Crystal record: W2Rh2CoAl5 (C2/m)

W2Rh2CoAl5 was modelled from Ru2Rh2CoAl5 (C2/m; itself made from RuAl by substitution) by replacing Ru by W.

Structure relaxed by r2SCAN in our DFT code. Relaxed separately: the hybrid HSE06 (our DFT code), PBEsol (our DFT code) and the hybrid HISS+SOC (our DFT code).

Computing times, on virtual CPUs of a shared AMD EPYC server
Method | k-points | One run
r2SCAN (our DFT code) | 8×8×7 | 1.7 min on 1 CPU
PBEsol (our DFT code) | 8×8×7 | 69 s on 1 CPU
r2SCAN+rVV10 (VASP) | 8×8×7 | not given
rMS-RPBEl (VASP) | 8×8×7 | not given
HISS+SOC (our DFT code) | 8×8×7 | 7.8 min on 16 CPUs
HSE06 (our DFT code) | 8×8×7 | 60 s on 8 CPUs
One run is the wall time to compute the 10-atom cell from scratch, at fixed geometry with those k-points, plus any analysis of its bands, orbitals and charges, which differs between methods.

The properties listed below are for a state with no moment on Co. HSE06 tends to make a metal's bands too wide and its moments too large, so a GGA is often nearer to measurement. HISS+SOC tends to make a metal's bands too wide and its moments too large, so a GGA is often nearer to measurement. HISS is a doubly range-separated hybrid on PBE, with exact exchange only at middle range. The density of states is a broadened average over interpolated bands, and can be 20% or more from the value at the Fermi level itself.

Monoclinic, C2/m (No. 12), with a = 13.056 Å, b = 4.216 Å, c = 5.253 Å, β = 107.1°
Al 4i (0.1900, 0, 0.332), 4i (0.4172, 0, 0.100), 2c (0, 0, 1/2)
Co 2a (0, 0, 0)
W 4i (0.7909, 0, 0.144)
Rh 4i (0.3991, 0, 0.588)

Property | r2SCAN | HSE06 | PBEsol | HISS+SOC
Formation energy (eV/atom) | −0.472 | −0.509 | −0.457 | n/a
Volume per atom (Å³) | 13.82 | 13.75 | 13.73 | 13.65
Bulk modulus (GPa) | 194 | 196 | 192 | n/a
Density of states at E_F (states/eV per atom) | 0.38 | 0.28 | 0.41 | 0.30
Shear modulus (GPa) | 89 | 96 | 81 | n/a
Debye temperature from elasticity (K) | 430 | 446 | 410 | n/a
Highest phonon at Γ (cm⁻¹) | n/a | 417 | 410 | n/a

It has no band gap in r2SCAN, and the states at the Fermi level are mainly W d, Rh d and Co d. It has none in HISS+SOC or HSE06 either.

At 0 K, PBEsol finds no imaginary vibration at the zone centre.